Relaxed structures: Cd3ZnS2Se2

Films of Cd3ZnS2Se2 with (11-20) faces were cut to different thicknesses. Each has the bulk's composition, and bare surfaces. Indices refer to the conventional cell of the ordered crystal (R3m). The in-plane lattice was held at the bulk's, and all atoms relaxed.

Cd3ZnS2Se2 (R3m), relaxed in PBEsol (VASP):
{"group": "R3m", "cell": {"a": 4.116, "c": 40.873}, "sites": [["Cd", "3a", 0, 0, 0.5069], ["Cd", "3a", 0, 0, 0.7506], ["Cd", "3a", 0, 0, 0.9942], ["S", "3a", 0, 0, 0.3068], ["S", "3a", 0, 0, 0.5684], ["Se", "3a", 0, 0, 0.0584], ["Se", "3a", 0, 0, 0.8145], ["Zn", "3a", 0, 0, 0.2502]]}

The (11-20) surface of Cd3ZnS2Se2 (R3m), 4.1 Å film, relaxed in PBEsol (VASP):
16
Lattice="13.8302 0 0 -1.2252 7.0238 0 0 0 15.0584" pbc="T T F"
Se 10.865 3.22 6.133
Se 6.997 5.176 6.132
S 0.902 1.384 6.373
S 3.096 6.827 6.658
Cd 13.25 3.206 7.136
Zn 2.984 1.547 7.232
Cd 9.381 5.089 7.155
Cd 5.483 6.915 7.307
Cd 6.096 3.403 7.751
Zn 2.371 5.058 7.827
Cd 9.994 1.577 7.904
Cd 12.637 6.718 7.923
S 3.709 3.315 8.4
S 0.289 4.896 8.685
Se 7.61 1.664 8.926
Se 10.252 6.732 8.925

The (11-20) surface of Cd3ZnS2Se2 (R3m), 6.2 Å film, relaxed in PBEsol (VASP):
24
Lattice="13.8302 0 0 -1.2252 7.0238 0 0 0 17.1168" pbc="T T F"
Se 10.822 3.043 6.184
Se 6.819 4.793 6.197
S 0.903 1.363 6.4
S 2.978 6.69 6.617
Cd 9.309 5.04 6.794
Cd -0.541 3.304 6.855
Cd 5.42 6.831 6.871
Zn 3.038 1.559 7.091
Cd 0.28 0.172 8.558
Se 7.634 1.523 8.558
Cd 10.264 2.027 8.558
S 3.667 3.25 8.558
Cd 6.202 3.744 8.558
S 0.254 4.955 8.558
Zn 2.547 5.446 8.558
Se 10.265 6.705 8.558
Zn 3.038 1.559 10.026
Cd 5.42 6.831 10.246
Cd -0.541 3.304 10.262
Cd 9.309 5.04 10.323
S 2.978 6.69 10.5
S 0.903 1.363 10.717
Se 10.822 3.043 10.933
Se 6.819 4.793 10.92

The (11-20) surface of Cd3ZnS2Se2 (R3m), 8.2 Å film, relaxed in PBEsol (VASP):
32
Lattice="13.8302 0 0 -1.2252 7.0238 0 0 0 19.1753" pbc="T T F"
Se 10.86 3.081 6.09
Se 6.821 4.833 6.07
S 0.93 1.389 6.367
S 2.965 6.68 6.722
Cd 9.277 4.979 6.852
Cd -0.556 3.258 6.993
Cd 5.41 6.757 7.021
Zn 3.004 1.533 7.239
Cd 10.168 1.901 8.306
Cd 6.147 3.643 8.3
Cd 0.225 0.055 8.354
Zn 2.529 5.367 8.562
Se 10.233 6.648 8.587
Se 7.575 1.471 8.675
S 3.652 3.211 8.654
S 0.24 4.897 8.682
S 0.853 1.385 10.493
Se 6.962 4.983 10.5
S 3.04 6.723 10.521
Zn 3.141 1.855 10.614
Se 10.845 3.136 10.588
Cd -0.388 3.567 10.822
Cd 6.76 0.131 10.875
Cd 9.555 5.413 10.869
Zn 2.392 5.045 11.937
Cd 6.023 3.245 12.154
Cd -1.168 6.77 12.183
Cd 9.89 1.467 12.323
S 3.578 3.168 12.453
S 0.318 4.901 12.808
Se 7.434 1.321 13.106
Se 10.247 6.593 13.085

The (11-20) surface of Cd3ZnS2Se2 (R3m), 10.3 Å film, relaxed in PBEsol (VASP):
40
Lattice="13.8302 0 0 -1.2252 7.0238 0 0 0 21.2337" pbc="T T F"
Se 10.851 3.03 6.065
Se 6.774 4.733 6.085
S 0.934 1.367 6.423
Cd 9.254 4.932 6.757
S 2.934 6.659 6.782
Cd -0.564 3.255 6.927
Cd 5.382 6.709 6.919
Zn 3.002 1.531 7.294
Cd 10.189 1.898 8.333
Cd 6.135 3.645 8.397
Se 10.242 6.634 8.448
Cd 0.243 0.082 8.465
Se 7.584 1.461 8.503
S 0.247 4.903 8.6
S 3.64 3.202 8.729
Zn 2.531 5.377 8.664
Cd 6.745 0.137 10.617
S 0.864 1.348 10.617
Zn 3.159 1.829 10.617
Se 10.826 3.096 10.617
Cd -0.409 3.544 10.617
Se 6.88 4.908 10.617
Cd 9.482 5.368 10.617
S 3.012 6.677 10.617
S 3.64 3.202 12.505
S 0.247 4.903 12.634
Zn 2.531 5.377 12.569
Se 7.584 1.461 12.731
Cd 0.243 0.082 12.769
Cd 6.135 3.645 12.837
Se 10.242 6.634 12.786
Cd 10.189 1.898 12.901
Zn 3.002 1.531 13.939
Cd -0.564 3.255 14.307
Cd 5.382 6.709 14.315
Cd 9.254 4.932 14.477
S 2.934 6.659 14.452
S 0.934 1.367 14.81
Se 6.774 4.733 15.149
Se 10.851 3.03 15.168
